Trigonal CsC2N2Br from first principles

CsC2N2Br was derived from KC2N2I (C2/m) by replacing I by Br, then replacing K by Cs.

How was it computed?
The geometry is from PBEsol (our DFT code, 420 eV cutoff) under symmetry constraints. Values from the hybrid HSE06 (VASP) follow a separate relaxation.

Computing times, on virtual CPUs of a shared AMD EPYC server
Method | k-points | One run
PBEsol (our DFT code) | 7×7×3 | 22 s on 1 CPU
r2SCAN (VASP) | 7×7×3 | not given
TASK (VASP) | 7×7×3 | not given
M08-HX (VASP) | 4×4×2 | not given
HSE06 (VASP) | 4×4×2 | not given
One run is the wall time to compute the 6-atom cell from scratch, at fixed geometry with those k-points, plus any analysis of its bands, orbitals and charges, which differs between methods. Semilocal runs correct the energies, forces and stresses of HSE06 (VASP) for a coarse k-mesh, and a single run's time leaves them out.

The cell's proportions changed by 28% as it relaxed. A machine-learned potential finds that this structure, once disturbed, distorts and gains at least 5 meV per atom. The formation energy's elemental references include the Br2 molecule and diamond-cubic C. The HSE06 k-mesh is coarse, which can put its gap about 0.05 eV off.

Where are the atoms?
The crystal is trigonal (R-3m). Its primitive cell in POSCAR format:
CsC2N2Br
1.0
4.222 2.4702 0.6931
4.222 -2.4702 0.6931
-1.2881 0 -9.761
C N Cs Br
2 2 1 1
Direct
0.4258 0.4258 0.2773
0.5742 0.5742 0.7227
0.3843 0.3843 0.153
0.6157 0.6157 0.847
0 0 0
0.5 0.5 0.5

What does the calculation predict?
Band gap (eV): PBEsol gives 5.38, HSE06 gives 6.73
Formation energy (eV/atom): PBEsol gives 0.089, HSE06 gives 0.078
Volume per atom (Å³): PBEsol gives 33.20, HSE06 gives 34.71
Harmonic-mean electron mass (m_e): PBEsol gives 0.925, HSE06 gives 0.975

In PBEsol the gap is nearly direct. TASK in the program VASP disagrees on the harmonic-mean electron mass, giving 1.964 m_e. M08-HX typically makes a semiconductor's gap 2.1 eV too wide. The hybrid M08-HX in the program VASP disagrees on the band gap, giving 8.86 eV. The hybrid HSE06 in our DFT code has no result, as its relaxation didn't settle in 14 steps.

What is known of its stability?
At 0 K, PBEsol finds it unstable, with imaginary vibration at the zone centre (down to 91i cm⁻¹). In PBEsol it is unstable against its elements.